Relaxed structures: K2TaNbO6

In K2TaNbO6, one K atom in 6 was replaced by Mg, Cd or Hg. All runs used one cell of 30 atoms, in which the atoms and the lattice relaxed.

Mg substituting for K in K2TaNbO6 (Fm-3m), 1 in 6, relaxed in PBE (VASP):
{"group": "I-4m2", "cell": {"a": 5.686, "c": 24.074}, "sites": [["K", "2c", 0, 0.5, 0.25], ["K", "4f", 0, 0.5, 0.0833], ["K", "4f", 0, 0.5, 0.5831], ["Mg", "2d", 0, 0.5, 0.75], ["Nb", "2b", 0, 0, 0.5], ["Nb", "4e", 0, 0, 0.1672], ["O", "4e", 0, 0, 0.0847], ["O", "4e", 0, 0, 0.2499], ["O", "4e", 0, 0, 0.4152], ["O", "8g", 0.2499, 0.2499, 0], ["O", "16j", 0.2435, 0.2562, 0.6708], ["Ta", "2a", 0, 0, 0], ["Ta", "4e", 0, 0, 0.3329]]}

Cd substituting for K in K2TaNbO6 (Fm-3m), 1 in 6, spin-polarized, relaxed in PBE (VASP):
{"group": "I-4m2", "cell": {"a": 5.694, "c": 24.149}, "sites": [["Cd", "2a", 0, 0, 0], ["K", "2b", 0, 0, 0.5], ["K", "4e", 0, 0, 0.167], ["K", "4e", 0, 0, 0.333], ["Nb", "2d", 0, 0.5, 0.75], ["Nb", "4f", 0, 0.5, 0.0836], ["O", "4f", 0, 0.5, 0.0001], ["O", "4f", 0, 0.5, 0.166], ["O", "4f", 0, 0.5, 0.666], ["O", "8h", 0.2499, 0.2501, 0.25], ["O", "16j", 0.2477, 0.2478, 0.9182], ["Ta", "2c", 0, 0.5, 0.25], ["Ta", "4f", 0, 0.5, 0.5835]]}

Hg substituting for K in K2TaNbO6 (Fm-3m), 1 in 6, spin-polarized, relaxed in PBE (VASP):
{"group": "I-4m2", "cell": {"a": 5.694, "c": 24.218}, "sites": [["Hg", "2d", 0, 0.5, 0.75], ["K", "2c", 0, 0.5, 0.25], ["K", "4f", 0, 0.5, 0.0827], ["K", "4f", 0, 0.5, 0.5833], ["Nb", "2b", 0, 0, 0.5], ["Nb", "4e", 0, 0, 0.1659], ["O", "4e", 0, 0, 0.0832], ["O", "4e", 0, 0, 0.25], ["O", "4e", 0, 0, 0.4169], ["O", "8g", 0.25, 0.25, 0.5], ["O", "16j", 0.2476, 0.2518, 0.1654], ["Ta", "2a", 0, 0, 0], ["Ta", "4e", 0, 0, 0.3335]]}
